Relaxed structures: YSc4N5

In YSc4N5, one Y atom in 5 was replaced by Zr, Cd or Hf. All runs used one cell of 50 atoms, in which the atoms and the lattice relaxed.

YSc4N5 (I4/mmm), relaxed in r2SCAN+D3(BJ):
{"group": "I4/mmm", "cell": {"a": 3.241, "c": 22.79}, "sites": [["N", "2b", 0, 0, 0.5], ["N", "4e", 0, 0, 0.1051], ["N", "4e", 0, 0, 0.2989], ["Sc", "4e", 0, 0, 0.2014], ["Sc", "4e", 0, 0, 0.3954], ["Y", "2a", 0, 0, 0]]}

Zr substituting for Y in YSc4N5 (I4/mmm), 1 in 5, relaxed in r2SCAN:
{"group": "I4/m", "cell": {"a": 7.241, "c": 22.828}, "sites": [["N", "2b", 0, 0, 0.5], ["N", "4e", 0, 0, 0.1011], ["N", "4e", 0, 0, 0.2987], ["N", "8h", 0.0973, 0.7118, 0], ["N", "16i", 0.099, 0.6994, 0.3954], ["N", "16i", 0.0997, 0.701, 0.2008], ["Sc", "4e", 0, 0, 0.2016], ["Sc", "4e", 0, 0, 0.3952], ["Sc", "16i", 0.1, 0.7006, 0.1046], ["Sc", "16i", 0.1001, 0.6999, 0.2986], ["Y", "8h", 0.0981, 0.6992, 0.5], ["Zr", "2a", 0, 0, 0]]}

Zr substituting for Y in YSc4N5 (I4/mmm), 1 in 5, relaxed in PBEsol:
{"group": "I4/m", "cell": {"a": 7.189, "c": 22.662}, "sites": [["N", "2b", 0, 0, 0.5], ["N", "4e", 0, 0, 0.1011], ["N", "4e", 0, 0, 0.2987], ["N", "8h", 0.0975, 0.7114, 0], ["N", "16i", 0.0991, 0.6994, 0.3955], ["N", "16i", 0.0997, 0.7009, 0.2007], ["Sc", "4e", 0, 0, 0.2014], ["Sc", "4e", 0, 0, 0.3954], ["Sc", "16i", 0.1, 0.6999, 0.2986], ["Sc", "16i", 0.1001, 0.7006, 0.1044], ["Y", "8h", 0.098, 0.6991, 0.5], ["Zr", "2a", 0, 0, 0]]}

Zr substituting for Y in YSc4N5 (I4/mmm), 1 in 5, relaxed in r2SCAN+D3(BJ):
{"group": "I4/m", "cell": {"a": 7.213, "c": 22.74}, "sites": [["N", "2b", 0, 0, 0.5], ["N", "4e", 0, 0, 0.1011], ["N", "4e", 0, 0, 0.2987], ["N", "8h", 0.0974, 0.7117, 0], ["N", "16i", 0.099, 0.6994, 0.3955], ["N", "16i", 0.0997, 0.7009, 0.2008], ["Sc", "4e", 0, 0, 0.2015], ["Sc", "4e", 0, 0, 0.3953], ["Sc", "16i", 0.1, 0.6999, 0.2986], ["Sc", "16i", 0.1001, 0.7005, 0.1045], ["Y", "8h", 0.0979, 0.6992, 0.5], ["Zr", "2a", 0, 0, 0]]}

Cd substituting for Y in YSc4N5 (I4/mmm), 1 in 5, relaxed in r2SCAN:
{"group": "I4/m", "cell": {"a": 7.24, "c": 22.967}, "sites": [["Cd", "2a", 0, 0, 0], ["N", "2b", 0, 0, 0.5], ["N", "4e", 0, 0, 0.1089], ["N", "4e", 0, 0, 0.2996], ["N", "8h", 0.1023, 0.695, 0], ["N", "16i", 0.1004, 0.6989, 0.2013], ["N", "16i", 0.1028, 0.6995, 0.395], ["Sc", "4e", 0, 0, 0.2019], ["Sc", "4e", 0, 0, 0.3957], ["Sc", "16i", 0.0987, 0.7033, 0.1048], ["Sc", "16i", 0.0996, 0.6997, 0.2987], ["Y", "8h", 0.1054, 0.698, 0.5]]}

Cd substituting for Y in YSc4N5 (I4/mmm), 1 in 5, relaxed in PBEsol:
{"group": "I4/m", "cell": {"a": 7.189, "c": 22.8}, "sites": [["Cd", "2a", 0, 0, 0], ["N", "2b", 0, 0, 0.5], ["N", "4e", 0, 0, 0.109], ["N", "4e", 0, 0, 0.2997], ["N", "8h", 0.1027, 0.6942, 0], ["N", "16i", 0.1005, 0.6989, 0.2013], ["N", "16i", 0.103, 0.6995, 0.3952], ["Sc", "4e", 0, 0, 0.2019], ["Sc", "4e", 0, 0, 0.3958], ["Sc", "16i", 0.0988, 0.7031, 0.1046], ["Sc", "16i", 0.0996, 0.6997, 0.2987], ["Y", "8h", 0.1053, 0.6979, 0.5]]}

Cd substituting for Y in YSc4N5 (I4/mmm), 1 in 5, relaxed in r2SCAN+D3(BJ):
{"group": "I4/m", "cell": {"a": 7.212, "c": 22.875}, "sites": [["Cd", "2a", 0, 0, 0], ["N", "2b", 0, 0, 0.5], ["N", "4e", 0, 0, 0.1088], ["N", "4e", 0, 0, 0.2997], ["N", "8h", 0.1023, 0.6953, 0], ["N", "16i", 0.1004, 0.699, 0.2013], ["N", "16i", 0.1027, 0.6995, 0.3951], ["Sc", "4e", 0, 0, 0.2019], ["Sc", "4e", 0, 0, 0.3958], ["Sc", "16i", 0.0987, 0.7032, 0.1046], ["Sc", "16i", 0.0997, 0.6997, 0.2987], ["Y", "8h", 0.1052, 0.698, 0.5]]}

Hf substituting for Y in YSc4N5 (I4/mmm), 1 in 5, relaxed in r2SCAN:
{"group": "I4/m", "cell": {"a": 7.236, "c": 22.814}, "sites": [["Hf", "2a", 0, 0, 0], ["N", "2b", 0, 0, 0.5], ["N", "4e", 0, 0, 0.1004], ["N", "4e", 0, 0, 0.2986], ["N", "8h", 0.097, 0.7136, 0], ["N", "16i", 0.0989, 0.6994, 0.3955], ["N", "16i", 0.0996, 0.7011, 0.2007], ["Sc", "4e", 0, 0, 0.2015], ["Sc", "4e", 0, 0, 0.3953], ["Sc", "16i", 0.1, 0.7008, 0.1045], ["Sc", "16i", 0.1001, 0.6999, 0.2987], ["Y", "8h", 0.0978, 0.6989, 0.5]]}

Hf substituting for Y in YSc4N5 (I4/mmm), 1 in 5, relaxed in PBEsol:
{"group": "I4/m", "cell": {"a": 7.184, "c": 22.65}, "sites": [["Hf", "2a", 0, 0, 0], ["N", "2b", 0, 0, 0.5], ["N", "4e", 0, 0, 0.1004], ["N", "4e", 0, 0, 0.2986], ["N", "8h", 0.0972, 0.713, 0], ["N", "16i", 0.099, 0.6994, 0.3956], ["N", "16i", 0.0997, 0.701, 0.2007], ["Sc", "4e", 0, 0, 0.2014], ["Sc", "4e", 0, 0, 0.3955], ["Sc", "16i", 0.1, 0.6999, 0.2987], ["Sc", "16i", 0.1001, 0.7008, 0.1043], ["Y", "8h", 0.0977, 0.6988, 0.5]]}

Hf substituting for Y in YSc4N5 (I4/mmm), 1 in 5, relaxed in r2SCAN+D3(BJ):
{"group": "I4/m", "cell": {"a": 7.208, "c": 22.727}, "sites": [["Hf", "2a", 0, 0, 0], ["N", "2b", 0, 0, 0.5], ["N", "4e", 0, 0, 0.1003], ["N", "4e", 0, 0, 0.2986], ["N", "8h", 0.0971, 0.7135, 0], ["N", "16i", 0.0989, 0.6994, 0.3955], ["N", "16i", 0.0997, 0.7011, 0.2007], ["Sc", "4e", 0, 0, 0.2014], ["Sc", "4e", 0, 0, 0.3954], ["Sc", "16i", 0.1, 0.6999, 0.2987], ["Sc", "16i", 0.1001, 0.7008, 0.1044], ["Y", "8h", 0.0977, 0.6989, 0.5]]}
